Relaxed structures: Hf5Rh4Zn

Films of Hf5Rh4Zn were cut with (110) or (101) faces. Each has the bulk's composition, and bare surfaces. Indices refer to the conventional cell of the ordered crystal (P4/mmm). On the cubic axes of the simpler crystal in which Zn and Rh aren't told apart, (110) is of the type {110} and (101) is of the type {510}. The in-plane lattice was held at the bulk's, and all atoms relaxed.

The (110) surface of Hf5Rh4Zn (P4/mmm), 9.3 Å film, relaxed in r2SCAN:
40
Lattice="15.7525 0 0 0 4.6868 0 0 0 19.9872" pbc="T T F"
Zn 7.876 0 6.268
Hf 0 2.343 6.493
Hf 3.138 2.343 6.487
Hf 6.251 2.343 6.492
Hf 9.502 2.343 6.492
Hf 12.615 2.343 6.487
Rh 1.579 0 6.738
Rh 4.768 0 6.713
Rh 10.984 0 6.713
Rh 14.173 0 6.738
Hf 0 0 8.83
Hf 3.165 0 8.818
Hf 6.313 0 8.79
Hf 9.44 0 8.79
Hf 12.587 0 8.818
Rh 1.584 2.343 8.81
Rh 4.729 2.343 8.821
Zn 7.876 2.343 8.808
Rh 11.023 2.343 8.821
Rh 14.169 2.343 8.81
Rh 1.584 0 11.177
Rh 4.729 0 11.167
Zn 7.876 0 11.179
Rh 11.023 0 11.167
Rh 14.169 0 11.177
Hf 0 2.343 11.157
Hf 3.165 2.343 11.169
Hf 6.313 2.343 11.197
Hf 9.44 2.343 11.197
Hf 12.587 2.343 11.169
Rh 1.579 2.343 13.25
Rh 14.173 2.343 13.25
Rh 4.768 2.343 13.275
Rh 10.984 2.343 13.275
Hf 0 0 13.494
Hf 3.138 0 13.5
Hf 6.251 0 13.496
Hf 9.502 0 13.496
Hf 12.615 0 13.5
Zn 7.876 2.343 13.719

The (110) surface of Hf5Rh4Zn (P4/mmm), 9.3 Å film, relaxed in PBEsol:
40
Lattice="15.6251 0 0 0 4.6604 0 0 0 19.9872" pbc="T T F"
Zn 7.813 0 6.301
Hf 0 2.33 6.517
Hf 3.11 2.33 6.513
Hf 6.194 2.33 6.522
Hf 9.431 2.33 6.522
Hf 12.515 2.33 6.513
Rh 1.566 0 6.746
Rh 4.731 0 6.717
Rh 10.894 0 6.717
Rh 14.059 0 6.746
Hf 0 0 8.843
Hf 3.141 0 8.831
Hf 6.262 0 8.801
Hf 9.363 0 8.801
Hf 12.484 0 8.831
Rh 1.574 2.33 8.811
Rh 4.694 2.33 8.822
Zn 7.813 2.33 8.813
Rh 10.931 2.33 8.822
Rh 14.051 2.33 8.811
Hf 0 2.33 11.144
Rh 1.574 0 11.176
Rh 4.694 0 11.165
Zn 7.813 0 11.174
Rh 10.931 0 11.165
Rh 14.051 0 11.176
Hf 3.141 2.33 11.156
Hf 6.262 2.33 11.186
Hf 9.363 2.33 11.186
Hf 12.484 2.33 11.156
Rh 1.566 2.33 13.241
Rh 14.059 2.33 13.241
Rh 4.731 2.33 13.27
Rh 10.894 2.33 13.27
Hf 0 0 13.47
Hf 3.11 0 13.474
Hf 6.194 0 13.465
Hf 9.431 0 13.465
Hf 12.515 0 13.474
Zn 7.813 2.33 13.686

The (101) surface of Hf5Rh4Zn (P4/mmm), 12.9 Å film, relaxed in r2SCAN:
40
Lattice="16.0974 0 0 0 3.3141 0 0 0 25.2564" pbc="T T F"
Rh 1.104 1.657 6.741
Hf 9.153 0 6.761
Hf 12.23 0 7.245
Rh 4.276 1.657 7.442
Zn 7.023 1.657 7.365
Hf 15.401 0 7.687
Hf 2.386 0 8.36
Rh 10.489 1.657 8.426
Rh 13.531 1.657 8.922
Hf 5.459 0 9.069
Hf 8.543 0 9.707
Rh 0.437 1.657 9.66
Hf 11.607 0 10.395
Rh 3.53 1.657 10.373
Hf 14.647 0 10.954
Zn 6.67 1.657 11.046
Hf 1.637 0 11.625
Rh 9.797 1.657 11.761
Hf 4.725 0 12.311
Rh 12.876 1.657 12.368
Hf 7.952 0 12.945
Rh 15.898 1.657 12.889
Rh 2.88 1.657 13.495
Hf 11.04 0 13.632
Zn 6.007 1.657 14.21
Hf 14.127 0 14.302
Hf 1.07 0 14.862
Rh 9.147 1.657 14.883
Hf 4.134 0 15.55
Rh 12.24 1.657 15.596
Hf 7.218 0 16.187
Rh 15.244 1.657 16.335
Rh 2.188 1.657 16.83
Hf 10.291 0 16.897
Hf 13.374 0 17.569
Rh 8.401 1.657 17.814
Zn 5.654 1.657 17.891
Hf 0.447 0 18.011
Hf 3.524 0 18.495
Rh 11.573 1.657 18.516

The (101) surface of Hf5Rh4Zn (P4/mmm), 12.9 Å film, relaxed in PBEsol:
40
Lattice="15.9688 0 0 0 3.2954 0 0 0 25.2564" pbc="T T F"
Hf 9.105 0 6.798
Rh 1.091 1.648 6.784
Hf 12.138 0 7.259
Zn 6.962 1.648 7.392
Rh 4.242 1.648 7.474
Hf 15.258 0 7.724
Hf 2.362 0 8.391
Rh 10.397 1.648 8.453
Rh 13.419 1.648 8.968
Hf 5.422 0 9.096
Hf 8.484 0 9.721
Rh 0.439 1.648 9.685
Hf 11.514 0 10.403
Rh 3.506 1.648 10.385
Hf 14.528 0 10.968
Zn 6.621 1.648 11.055
Hf 1.626 0 11.636
Rh 9.709 1.648 11.762
Hf 4.691 0 12.314
Rh 12.772 1.648 12.368
Hf 7.885 0 12.942
Rh 15.772 1.648 12.888
Rh 2.867 1.648 13.495
Hf 10.949 0 13.62
Zn 5.955 1.648 14.201
Hf 14.017 0 14.289
Hf 1.062 0 14.854
Rh 9.07 1.648 14.872
Hf 4.092 0 15.536
Rh 12.137 1.648 15.571
Hf 7.153 0 16.16
Rh 15.126 1.648 16.289
Rh 2.178 1.648 16.803
Hf 10.213 0 16.866
Hf 13.286 0 17.532
Rh 8.334 1.648 17.782
Zn 5.614 1.648 17.864
Hf 0.438 0 17.998
Hf 3.471 0 18.458
Rh 11.485 1.648 18.473
